Relaxed structures: ScAlN2

In ScAlN2, one N atom in 14 was replaced by C or S. All runs used one cell of 28 atoms, in which the atoms and the lattice relaxed.

C substituting for N in ScAlN2 (R-3m), 1 in 14, spin-polarized, relaxed in PBEsol (VASP):
{"group": "R3", "cell": {"a": 8.063, "c": 14.696}, "sites": [["Al", "3a", 0, 0, 0.2854], ["Al", "9b", 0.0493, 0.8064, 0.953], ["Al", "9b", 0.1434, 0.4297, 0.286], ["C", "3a", 0, 0, 0.0285], ["N", "3a", 0, 0, 0.542], ["N", "9b", 0.045, 0.8102, 0.6959], ["N", "9b", 0.0476, 0.8092, 0.2092], ["N", "9b", 0.1416, 0.4268, 0.5418], ["N", "9b", 0.1434, 0.4315, 0.0292], ["Sc", "3a", 0, 0, 0.7867], ["Sc", "9b", 0.0475, 0.8095, 0.4523], ["Sc", "9b", 0.142, 0.4283, 0.7852]]}

S substituting for N in ScAlN2 (R-3m), 1 in 14, relaxed in PBEsol (VASP):
{"group": "R3", "cell": {"a": 8.123, "c": 14.949}, "sites": [["Al", "3a", 0, 0, 0.7142], ["Al", "9b", 0.0397, 0.2317, 0.3797], ["Al", "9b", 0.1142, 0.7134, 0.7175], ["N", "3a", 0, 0, 0.4575], ["N", "9b", 0.0475, 0.2374, 0.6389], ["N", "9b", 0.0556, 0.2434, 0.1248], ["N", "9b", 0.1431, 0.7112, 0.971], ["N", "9b", 0.1471, 0.7178, 0.4581], ["S", "3a", 0, 0, 0.9757], ["Sc", "3a", 0, 0, 0.2121], ["Sc", "9b", 0.0487, 0.2528, 0.874], ["Sc", "9b", 0.1428, 0.711, 0.2161]]}
